Relaxed structures: Pt5Ag3

Biaxial strain was applied to Pt5Ag3 in the (001) plane. Positive strain is tensile. Indices refer to the conventional cell of the ordered crystal (Amm2). On the cubic axes of the simpler crystal in which Ag and Pt aren't told apart, (001) is of the type {110}. The atoms and the rest of the lattice relaxed, so that the only stress is the imposed one.

Pt5Ag3 (Amm2), relaxed in r2SCAN:
{"group": "Amm2", "cell": {"a": 2.775, "b": 16.141, "c": 5.67}, "sites": [["Ag", "2a", 0, 0, 0.4816], ["Ag", "4e", 0.5, 0.1226, 0.7271], ["Pt", "2a", 0, 0, 0.0004], ["Pt", "4d", 0, 0.2472, 0.4691], ["Pt", "4e", 0.5, 0.1296, 0.2181]]}

Pt5Ag3 (Amm2), relaxed in PBEsol:
{"group": "Amm2", "cell": {"a": 2.76, "b": 15.972, "c": 5.622}, "sites": [["Ag", "2a", 0, 0, 0.4805], ["Ag", "4e", 0.5, 0.1229, 0.7268], ["Pt", "2a", 0, 0, 0.9972], ["Pt", "4d", 0, 0.2476, 0.4704], ["Pt", "4e", 0.5, 0.1292, 0.2192]]}

Pt5Ag3 (Amm2), -1% biaxial strain in the (001) plane, relaxed in r2SCAN:
{"group": "Amm2", "cell": {"a": 2.747, "b": 15.98, "c": 5.74}, "sites": [["Ag", "2a", 0, 0, 0.4791], ["Ag", "4e", 0.5, 0.1224, 0.728], ["Pt", "2a", 0, 0, 0.0001], ["Pt", "4d", 0, 0.247, 0.4698], ["Pt", "4e", 0.5, 0.1297, 0.218]]}

Pt5Ag3 (Amm2), -1% biaxial strain in the (001) plane, relaxed in PBEsol:
{"group": "Amm2", "cell": {"a": 2.733, "b": 15.812, "c": 5.688}, "sites": [["Ag", "2a", 0, 0, 0.4784], ["Ag", "4e", 0.5, 0.1227, 0.7276], ["Pt", "2a", 0, 0, 0.9969], ["Pt", "4d", 0, 0.2475, 0.4709], ["Pt", "4e", 0.5, 0.1292, 0.2192]]}

Pt5Ag3 (Amm2), -0.5% biaxial strain in the (001) plane, relaxed in r2SCAN:
{"group": "Amm2", "cell": {"a": 2.761, "b": 16.061, "c": 5.703}, "sites": [["Ag", "2a", 0, 0, 0.4804], ["Ag", "4e", 0.5, 0.1225, 0.7276], ["Pt", "2a", 0, 0, 0.0002], ["Pt", "4d", 0, 0.2471, 0.4694], ["Pt", "4e", 0.5, 0.1296, 0.2181]]}

Pt5Ag3 (Amm2), -0.5% biaxial strain in the (001) plane, relaxed in PBEsol:
{"group": "Amm2", "cell": {"a": 2.747, "b": 15.892, "c": 5.653}, "sites": [["Ag", "2a", 0, 0, 0.4795], ["Ag", "4e", 0.5, 0.1228, 0.7272], ["Pt", "2a", 0, 0, 0.997], ["Pt", "4d", 0, 0.2476, 0.4707], ["Pt", "4e", 0.5, 0.1292, 0.2192]]}

Pt5Ag3 (Amm2), +0.5% biaxial strain in the (001) plane, relaxed in r2SCAN:
{"group": "Amm2", "cell": {"a": 2.789, "b": 16.222, "c": 5.641}, "sites": [["Ag", "2a", 0, 0, 0.4828], ["Ag", "4e", 0.5, 0.1227, 0.7267], ["Pt", "2a", 0, 0, 0.0008], ["Pt", "4d", 0, 0.2472, 0.4688], ["Pt", "4e", 0.5, 0.1297, 0.218]]}

Pt5Ag3 (Amm2), +0.5% biaxial strain in the (001) plane, relaxed in PBEsol:
{"group": "Amm2", "cell": {"a": 2.774, "b": 16.051, "c": 5.594}, "sites": [["Ag", "2a", 0, 0, 0.4815], ["Ag", "4e", 0.5, 0.123, 0.7265], ["Pt", "2a", 0, 0, 0.9975], ["Pt", "4d", 0, 0.2477, 0.4702], ["Pt", "4e", 0.5, 0.1292, 0.2192]]}

Pt5Ag3 (Amm2), +1% biaxial strain in the (001) plane, relaxed in r2SCAN:
{"group": "Amm2", "cell": {"a": 2.802, "b": 16.303, "c": 5.614}, "sites": [["Ag", "2a", 0, 0, 0.484], ["Ag", "4e", 0.5, 0.1228, 0.7263], ["Pt", "2a", 0, 0, 0.0012], ["Pt", "4d", 0, 0.2473, 0.4685], ["Pt", "4e", 0.5, 0.1297, 0.218]]}

Pt5Ag3 (Amm2), +1% biaxial strain in the (001) plane, relaxed in PBEsol:
{"group": "Amm2", "cell": {"a": 2.788, "b": 16.131, "c": 5.568}, "sites": [["Ag", "2a", 0, 0, 0.4825], ["Ag", "4e", 0.5, 0.1231, 0.7262], ["Pt", "2a", 0, 0, 0.9979], ["Pt", "4d", 0, 0.2477, 0.4699], ["Pt", "4e", 0.5, 0.1293, 0.2191]]}

Pt5Ag3 (Amm2), +1% biaxial strain in the (001) plane, other dimensions held, relaxed in r2SCAN:
{"group": "Amm2", "cell": {"a": 2.802, "b": 16.303, "c": 5.67}, "sites": [["Ag", "2a", 0, 0, 0.4831], ["Ag", "4e", 0.5, 0.1228, 0.7269], ["Pt", "2a", 0, 0, 0.0023], ["Pt", "4d", 0, 0.2471, 0.4682], ["Pt", "4e", 0.5, 0.13, 0.2175]]}

Pt5Ag3 (Amm2), +1% biaxial strain in the (001) plane, other dimensions held, relaxed in PBEsol:
{"group": "Amm2", "cell": {"a": 2.788, "b": 16.131, "c": 5.622}, "sites": [["Ag", "2a", 0, 0, 0.4817], ["Ag", "4e", 0.5, 0.123, 0.7267], ["Pt", "2a", 0, 0, 0.9988], ["Pt", "4d", 0, 0.2475, 0.4697], ["Pt", "4e", 0.5, 0.1295, 0.2187]]}
